Cubic CsRbLaRuO6 from first principles

This crystal was built from K2LaRuO6 (Fm-3m) by replacing K by Cs, then replacing 50% of the Cs by Na in an ordered pattern, then replacing Na by Rb.

The geometry is from r2SCAN (VASP, 520 eV cutoff) under symmetry constraints. Values from PBEsol (VASP) and the machine-learned potential MACE-MPA-0 follow a separate relaxation.

Computing times, on virtual CPUs of a shared Intel Xeon server
Method | k-points | One run
r2SCAN (VASP) | 6×6×6 | not given
r2SCAN (GPAW) | 6×6×6 | 1.9 min on 8 CPUs
PBEsol (VASP) | 6×6×6 | not given
SCAN+rVV10 (VASP) | 6×6×6 | not given
revTPSS (VASP) | 6×6×6 | not given
MACE-MPA-0 | n/a | under 1 s on 1 CPU
PBEsol+DMFT (w2dynamics) | 10×10×10 | not given
One run is the wall time to compute the 10-atom cell from scratch, at fixed geometry with those k-points, plus any analysis of its bands, orbitals and charges, which differs between methods. DMFT's k-points and times are for primitive cells, which can have fewer atoms, and one run covers its bands and all the iterations of its loop.

The density of states is a broadened average over interpolated bands, and can be 20% or more from the value at the Fermi level itself.

The crystal is cubic (F-43m). Its primitive cell in POSCAR format:
CsRbLaRuO6
1.0
0 4.3058 4.3058
4.3058 0 4.3058
4.3058 4.3058 0
O Rb Cs Ru La
6 1 1 1 1
Direct
0.7196 0.2804 0.2804
0.2804 0.7196 0.7196
0.2804 0.7196 0.2804
0.7196 0.2804 0.7196
0.2804 0.2804 0.7196
0.7196 0.7196 0.2804
0.25 0.25 0.25
0.75 0.75 0.75
0.5 0.5 0.5
0 0 0

At 0 K, MACE-MPA-0 finds no imaginary vibration in a supercell of 80 atoms.

Property | r2SCAN | PBEsol | MACE-MPA-0
Formation energy (eV/atom) | −1.903 | −1.818 | −1.838
Volume per atom (Å³) | 15.97 | 15.63 | 16.35
Bulk modulus (GPa) | n/a | n/a | 94
Density of states at E_F (states/eV per atom) | 0.59 | 0.53 | n/a

It has no band gap in r2SCAN, and the states at the Fermi level are mainly Ru d and O p. The hybrid HSE06 in the program VASP has no result, as it failed a test of convergence. Dynamical mean-field theory (PBEsol+DMFT in w2dynamics; U = 4.8 eV and J = 0.62 eV on Ru d; a static U of 8 eV on O p; no 4f states) describes the paramagnet at 600 K. Such results depend on U and J, and some true Mott insulators stay metals. The paramagnet is a Fermi liquid. It has a mass enhancement of 1.3 and no large unscreened d moment.